Computed properties of VSnSe4 (P-3m1)

The starting structure is that of SnSe2 (P-3m1), with 1/2 of the Sn replaced by V in one ordered arrangement.

Method
We optimised the atoms and lattice with plane-wave PBE+D3(BJ) in GPAW, keeping the symmetry.

Computing times, on virtual CPUs of a shared server
Method | k-points | One run
PBE+D3(BJ) (GPAW) | 12×12×3 | 2.1 min on 4 CPUs
r2SCAN+rVV10 (VASP) | 12×12×3 | not given
One run is the wall time to compute the 6-atom cell from scratch, at fixed geometry with those k-points, plus any analysis of its bands, orbitals and charges, which differs between methods.

A machine-learned potential finds that this structure, once disturbed, distorts and gains at least 14 meV per atom. The density of states is a broadened average over interpolated bands, and can be 20% or more from the value at the Fermi level itself. Bulk VSnSe4 was computed with parallel spins. At its relaxed geometry under PBE+D3(BJ), the lower of two antiparallel starts ends within 15 meV per magnetic atom, so the true order is left open.

Structure
Trigonal, P-3m1 (No. 164), with a = 3.648 Å, c = 11.630 Å
V 1a (0, 0, 0)
Se 2d (2/3, 1/3, 0.3577), 2d (1/3, 2/3, 0.1228)
Sn 1b (0, 0, 1/2)

Properties
Property | PBE+D3(BJ)
Formation energy (eV/atom) | −0.445
Spin moment per atom (μB) | 0.18
Volume per atom (Å³) | 22.34
Density of states at E_F (states/eV per atom) | 0.44

It has no band gap in PBE+D3(BJ), and the states at the Fermi level are mainly V d and Se p.